Relaxed structures from a DFT study of Ta on B's site in BN (F-43m)

They can include metastable forms, forms that only their symmetry keeps from distorting, and reference structures, such as a clean host or a free molecule. Many lattices were held, and may come from another functional.

A supercell with the defect (31 B, 32 N and 1 Ta atoms, charge +2), relaxed in r2SCAN:
64
Lattice="0 7.2267 0 -7.2267 0 0 0 0 7.2267" pbc="T T T"
B -3.614 0 0.001
Ta 0 0 0.001
B -5.352 1.874 0.003
B -3.614 3.613 0.001
B 0 3.613 0.001
B -1.875 5.352 0.003
N -2.713 0.903 0.905
N -4.491 2.736 0.908
N -0.904 2.713 0.905
N -6.323 4.513 0.905
N -2.736 4.49 0.908
N -4.514 6.323 0.905
N -6.159 1.068 1.069
N -1.069 6.158 1.069
B -3.608 1.818 1.819
B -5.409 3.619 1.819
B -1.819 3.607 1.819
B -3.62 5.408 1.819
B -5.352 0.001 1.876
B -7.225 1.874 1.876
B -0.002 5.352 1.876
B -1.875 7.225 1.876
N -4.491 0.907 2.737
N -0.904 0.903 2.714
N -6.32 2.736 2.737
N -2.711 2.711 2.712
N -4.516 4.515 2.712
N -0.908 4.49 2.737
N -6.323 6.323 2.714
N -2.736 6.319 2.737
B -3.614 0 3.614
B 0 0 3.614
B -5.409 1.818 3.62
B -1.819 1.818 3.608
B -3.614 3.613 3.614
B 0 3.613 3.614
B -5.409 5.408 3.608
B -1.819 5.408 3.62
N -6.323 0.903 4.514
N -2.736 0.907 4.491
N -4.516 2.711 4.516
N -0.908 2.736 4.491
N -6.32 4.49 4.491
N -2.711 4.515 4.516
N -4.491 6.319 4.491
N -0.904 6.323 4.514
B -1.875 0.001 5.353
B -3.62 1.818 5.409
B -0.002 1.874 5.353
B -5.409 3.607 5.409
B -1.819 3.619 5.409
B -7.225 5.352 5.353
B -3.608 5.408 5.409
B -5.352 7.225 5.353
N -1.069 1.068 6.159
N -6.159 6.158 6.159
N -4.514 0.903 6.324
N -6.323 2.713 6.324
N -2.736 2.736 6.32
N -4.491 4.49 6.32
N -0.904 4.513 6.324
N -2.713 6.323 6.324
B -1.875 1.874 7.226
B -5.352 5.352 7.226

A supercell with the defect (107 B, 108 N and 1 Ta atoms, charge +2), relaxed in r2SCAN:
216
Lattice="0 10.84 0 -10.84 0 0 0 0 10.84" pbc="T T T"
B -7.208 0 0
B -3.632 0 0
B -5.42 1.813 0
B -8.955 1.885 0
B -1.886 1.885 0
B -7.203 3.637 -0.001
B -3.637 3.637 0.001
B 0 3.632 0
B -9.027 5.42 0
B -5.42 5.42 0
B -1.813 5.42 0
B -7.203 7.203 0.001
B -3.636 7.204 -0.001
B 0 7.208 0
B -8.955 8.954 0
B -5.42 9.027 0
N -6.321 0.905 0.905
N -2.718 0.905 0.905
N -8.093 2.747 0.908
N -4.521 2.715 0.906
N -0.905 2.718 0.905
N -9.935 4.519 0.905
N -6.316 4.524 0.905
N -2.715 4.521 0.906
N -8.125 6.319 0.906
N -4.524 6.316 0.905
N -0.905 6.321 0.905
N -9.935 8.122 0.905
N -6.319 8.125 0.906
N -2.747 8.093 0.907
N -8.122 9.935 0.905
N -4.519 9.935 0.905
N -9.769 1.071 1.074
N -1.068 9.772 1.068
B -5.42 0 1.813
B -7.201 1.818 1.819
B -3.63 1.82 1.819
B -9.022 3.639 1.819
B -5.419 3.621 1.812
B -1.82 3.63 1.82
B -7.219 5.421 1.812
B -3.62 5.419 1.812
B 0 5.42 1.813
B -9.02 7.21 1.819
B -5.421 7.22 1.812
B -1.818 7.202 1.818
B -7.21 9.02 1.82
B -3.638 9.022 1.818
B -8.955 0 1.886
B -1.884 0.001 1.884
B 0 1.885 1.886
B 0.001 8.956 1.884
N -8.092 0.908 2.748
N -4.521 0.906 2.715
N -0.905 0.905 2.718
N -9.933 2.748 2.748
N -6.317 2.716 2.716
N -2.714 2.714 2.714
N -8.124 4.523 2.716
N -4.518 4.518 2.713
N -0.906 4.521 2.715
N -9.934 6.319 2.715
N -6.322 6.322 2.713
N -2.716 6.317 2.716
N -8.126 8.126 2.714
N -4.523 8.124 2.716
N -0.907 8.093 2.747
N -9.935 9.935 2.718
N -6.319 9.934 2.715
N -2.747 9.933 2.747
B -7.203 -0.001 3.637
B -3.636 0.001 3.636
B 0 0 3.632
B -9.022 1.818 3.639
B -5.419 1.812 3.62
B -1.819 1.82 3.63
B -7.221 3.619 3.619
B -3.619 3.619 3.619
B -0.001 3.637 3.637
B -9.028 5.421 3.62
B -5.42 5.42 3.617
B -1.812 5.419 3.62
B -7.221 7.221 3.619
B -3.619 7.221 3.619
B 0.001 7.204 3.636
B -9.02 9.021 3.63
B -5.421 9.028 3.62
B -1.818 9.022 3.638
N -9.935 0.905 4.52
N -6.315 0.905 4.525
N -2.715 0.906 4.521
N -8.124 2.716 4.523
N -4.518 2.713 4.518
N -0.906 2.715 4.521
N -9.935 4.525 4.525
N -6.322 4.518 4.518
N -2.713 4.518 4.518
N -8.127 6.322 4.518
N -4.518 6.322 4.518
N -0.905 6.316 4.524
N -9.934 8.125 4.521
N -6.322 8.127 4.518
N -2.716 8.124 4.523
N -8.125 9.934 4.521
N -4.524 9.935 4.524
N -0.905 9.935 4.519
B -9.027 0 5.42
B -5.42 0 5.42
B -1.813 0 5.42
B -7.219 1.812 5.421
B -3.62 1.812 5.419
B 0 1.813 5.42
B -9.028 3.621 5.421
B -5.42 3.617 5.42
B -1.812 3.621 5.419
B -7.223 5.42 5.42
B -3.617 5.42 5.42
B 0 5.42 5.42
B -9.028 7.22 5.419
B -5.42 7.223 5.42
B -1.812 7.22 5.421
B -7.219 9.028 5.419
B -3.62 9.028 5.421
B 0 9.027 5.42
N -8.125 0.906 6.319
N -4.525 0.905 6.315
N -0.905 0.905 6.321
N -9.934 2.715 6.319
N -6.322 2.713 6.322
N -2.716 2.716 6.317
N -8.127 4.518 6.322
N -4.518 4.518 6.322
N -0.905 4.524 6.316
N -9.935 6.315 6.315
N -6.322 6.322 6.322
N -2.713 6.322 6.322
N -8.124 8.124 6.317
N -4.518 8.127 6.322
N -0.906 8.125 6.319
N -9.935 9.935 6.321
N -6.316 9.935 6.316
N -2.715 9.934 6.319
B -7.203 0.001 7.203
B -3.637 -0.001 7.203
B 0 0 7.208
B -9.02 1.82 7.21
B -5.421 1.812 7.219
B -1.819 1.818 7.201
B -7.221 3.619 7.221
B -3.619 3.619 7.221
B 0.001 3.637 7.203
B -9.028 5.419 7.219
B -5.42 5.42 7.223
B -1.812 5.421 7.219
B -7.221 7.221 7.221
B -3.619 7.221 7.221
B -0.001 7.203 7.203
B -9.022 9.021 7.201
B -5.419 9.028 7.219
B -1.82 9.02 7.21
N -9.936 0.904 8.123
N -6.319 0.906 8.125
N -2.748 0.908 8.092
N -8.127 2.713 8.127
N -4.523 2.716 8.124
N -0.908 2.747 8.093
N -9.934 4.521 8.125
N -6.322 4.518 8.127
N -2.716 4.523 8.124
N -8.124 6.317 8.124
N -4.518 6.322 8.127
N -0.906 6.319 8.125
N -9.933 8.092 8.092
N -6.317 8.124 8.124
N -2.714 8.126 8.126
N -8.093 9.932 8.093
N -4.521 9.934 8.125
N -0.905 9.935 8.122
B -8.955 0 8.955
B -5.42 0 9.027
B -1.886 0 8.955
B -7.21 1.82 9.02
B -3.639 1.819 9.022
B 0 1.885 8.955
B -9.02 3.63 9.02
B -5.421 3.621 9.028
B -1.819 3.639 9.022
B -7.219 5.419 9.028
B -3.62 5.421 9.028
B 0 5.42 9.027
B -9.022 7.201 9.022
B -5.419 7.22 9.028
B -1.819 7.21 9.02
B -7.201 9.021 9.022
B -3.63 9.021 9.02
B 0 8.955 8.955
N -1.074 1.071 9.769
N -9.769 9.766 9.769
N -8.123 0.904 9.936
N -4.52 0.905 9.935
N -9.936 2.717 9.936
N -6.319 2.715 9.934
N -2.748 2.748 9.933
N -8.125 4.521 9.934
N -4.525 4.525 9.935
N -0.905 4.519 9.935
N -9.935 6.32 9.935
N -6.315 6.315 9.935
N -2.715 6.319 9.934
N -8.092 8.092 9.933
N -4.521 8.125 9.934
N -0.905 8.122 9.935
N -6.321 9.935 9.935
N -2.718 9.935 9.935
Ta -10.837 0.003 10.837
B -1.884 8.956 10.839

A supercell with the defect (31 B, 32 N and 1 Ta atoms, charge +2), relaxed in HSE06 with r2SCAN's correction to the forces for the k-mesh:
64
Lattice="0 7.1949 0 -7.1949 0 0 0 0 7.1949" pbc="T T T"
B -5.327 1.868 0
B -1.866 5.329 0.001
N -2.702 0.899 0.901
N -4.471 2.723 0.905
N -0.901 2.7 0.901
N -6.296 4.493 0.901
N -2.725 4.469 0.905
N -4.495 6.294 0.901
N -6.131 1.064 1.065
N -1.066 6.129 1.066
B -3.591 1.811 1.809
B -5.384 3.604 1.809
B -1.809 3.593 1.809
B -3.602 5.385 1.809
B -5.327 0.002 1.866
B -7.193 1.868 1.866
B -0.001 5.329 1.866
B -1.866 7.194 1.866
N -4.471 0.903 2.725
N -0.901 0.899 2.702
N -6.292 2.723 2.725
N -2.7 2.698 2.7
N -4.497 4.495 2.7
N -0.905 4.469 2.725
N -6.296 6.294 2.702
N -2.725 6.29 2.725
B -7.194 0.001 3.596
B -3.597 0.001 3.597
B -5.384 1.811 3.602
B -1.809 1.811 3.591
B -7.194 3.598 3.597
B -3.596 3.598 3.596
B -5.384 5.386 3.591
B -1.809 5.385 3.602
N -6.296 0.899 4.495
N -2.725 0.903 4.471
N -4.497 2.698 4.497
N -0.905 2.723 4.471
N -6.292 4.47 4.471
N -2.7 4.495 4.497
N -4.471 6.29 4.471
N -0.901 6.294 4.495
B -5.327 0 5.327
B -1.866 0.002 5.327
B 0 1.868 5.327
B -7.193 5.329 5.327
B -3.602 1.811 5.384
B -5.384 3.593 5.384
B -1.809 3.604 5.384
B -3.591 5.386 5.384
N -1.065 1.064 6.131
N -6.131 6.13 6.131
N -4.495 0.899 6.296
N -6.296 2.7 6.296
N -2.725 2.723 6.292
N -4.471 4.47 6.292
N -0.901 4.493 6.296
N -2.702 6.294 6.296
B -3.596 0.001 7.194
Ta 0.001 0.001 7.194
B -1.866 1.868 7.193
B -7.194 3.598 7.194
B -3.597 3.598 7.194
B -5.327 5.329 7.193

A supercell with the defect (31 B, 32 N and 1 Ta atoms, charge +2), relaxed in PBEsol with r2SCAN's correction to the forces for the k-mesh:
64
Lattice="0 7.2134 0 -7.2134 0 0 0 0 7.2134" pbc="T T T"
B -1.869 1.871 0
B -5.343 5.344 0
N -2.71 0.901 0.903
N -4.483 2.73 0.908
N -0.903 2.707 0.903
N -6.312 4.504 0.903
N -2.732 4.482 0.907
N -4.506 6.31 0.903
N -6.145 1.068 1.073
N -1.068 6.145 1.068
B -3.6 1.816 1.814
B -5.398 3.613 1.814
B -1.814 3.602 1.814
B -3.611 5.4 1.814
B -5.343 0 1.869
B -1.868 0.002 1.868
B 0 1.871 1.869
B -7.212 5.345 1.868
N -4.483 0.905 2.733
N -0.903 0.901 2.71
N -6.308 2.73 2.733
N -2.707 2.705 2.707
N -4.508 4.506 2.707
N -0.907 4.482 2.732
N -6.312 6.31 2.71
N -2.732 6.306 2.732
B -7.213 0.001 3.606
B -3.605 0.001 3.605
B -5.397 1.816 3.611
B -1.814 1.816 3.6
B -7.212 3.608 3.605
B -3.606 3.608 3.606
B -5.397 5.399 3.6
B -1.814 5.4 3.611
N -6.313 0.901 4.507
N -2.733 0.905 4.483
N -4.508 2.705 4.508
N -0.908 2.73 4.483
N -6.308 4.481 4.483
N -2.707 4.506 4.508
N -4.483 6.306 4.483
N -0.903 6.31 4.506
B -5.342 0.001 5.342
B -1.869 0 5.343
B -7.213 1.871 5.342
B 0 5.344 5.343
B -3.611 1.816 5.397
B -5.397 3.602 5.397
B -1.814 3.613 5.397
B -3.6 5.399 5.397
N -1.073 1.069 6.145
N -6.145 6.141 6.145
N -4.507 0.901 6.313
N -6.313 2.707 6.313
N -2.733 2.73 6.308
N -4.483 4.481 6.308
N -0.903 4.504 6.312
N -2.71 6.31 6.312
Ta -7.209 0.004 7.209
B -3.606 0.001 7.213
B -5.342 1.871 7.213
B -7.213 3.608 7.213
B -3.605 3.608 7.212
B -1.868 5.345 7.212
